Crystal record: HfNb2C2 (R-3m)

HfNb2C2 was derived from HfTi2C2 (R-3m) by replacing Ti by Nb.

Our DFT code relaxed the cell in r2SCAN, with our DFT code's soft PAW datasets, plane waves to 500 eV, Gaussian smearing of 0.1 eV. A copy was also relaxed with PBEsol (our DFT code).

Computing times, on virtual CPUs of a shared AMD EPYC server
Method | k-points | One run
r2SCAN (our DFT code) | 13×13×13 | 48 s on 1 CPU
PBEsol (our DFT code) | 13×13×13 | 49 s on 1 CPU
LAK (VASP) | 13×13×13 | not given
r2SCAN-L (VASP) | 13×13×13 | not given
HSE06 (our DFT code) | 11×11×11 | 82 s on 8 CPUs
PBEsol+DMFT (w2dynamics) | 14×14×14 | not given
One run is the wall time to compute the 5-atom cell from scratch, at fixed geometry with those k-points, plus any analysis of its bands, orbitals and charges, which differs between methods. DMFT's k-points and times are for primitive cells, which can have fewer atoms, and one run covers its bands and all the iterations of its loop.

The formation energy's elemental references include diamond-cubic C. The plasma energy is the unscreened one, from the bands' slopes on the Fermi surface, which was sampled on a fine grid of its own, and not on the k-mesh. It is not the plasmon's energy, which is shifted by transitions between bands. Among metals that have been measured, Drude fits to optical data mostly come within 10% of such values for simple and noble metals. They are up to about 40% lower for transition metals and their compounds, and lower still for strongly correlated ones. The mean over directions is a root mean square. Spin-orbit coupling can matter with Hf: in tests on metals with 5d elements, it lowered the plasma energy by 5% typically and 17% at most. The resistivity is only the part that phonons cause in a perfect, ordered crystal, by the Boltzmann equation with harmonic phonons and no thermal expansion. In tests, half of 74 compounds measured 1.1 to 2 times r2SCAN's value, or 1.2 to 2.1 times PBEsol's, in part from their defects. A quarter measured more, carbides often several times as much, and a few about a third less than was computed. Spin-orbit coupling is left out, and can matter with Hf: in tests with Ta, W, Re, Ir and Pt, leaving it out put the resistivity 4 to 36% low. The mean over directions is the inverse of the mean conductivity, and is near a polycrystal's value.

{"space_group": "R-3m (No. 166, hexagonal axes)", "abc_angstrom": [3.192, 3.192, 22.874], "angles": [90, 90, 120], "sites": [["C", "6c", 0, 0, 0.3945], ["Nb", "6c", 0, 0, 0.2206], ["Hf", "3a", 0, 0, 0]]}

Property | r2SCAN | PBEsol
Formation energy (eV/atom) | −0.827 | −0.736
Volume per atom (Å³) | 13.45 | 13.17
Resistivity from phonons at 300 K (mean over directions), in μΩ cm | 16.7 | 20.0
Drude plasma energy (mean over directions), in eV | 3.80 | 3.44

It has no band gap in r2SCAN, and the states at the Fermi level are mainly Nb d. It has none in HSE06 either. Dynamical mean-field theory (PBEsol+DMFT in w2dynamics; U = 3 eV and J = 0.48 eV on Nb d) describes the paramagnet at 600 K. Such results depend on U and J. The paramagnet is a Fermi liquid. It has a mass enhancement of 1.1 and no large unscreened d moment.

At 0 K, r2SCAN finds no imaginary vibration in a supercell of 625 atoms.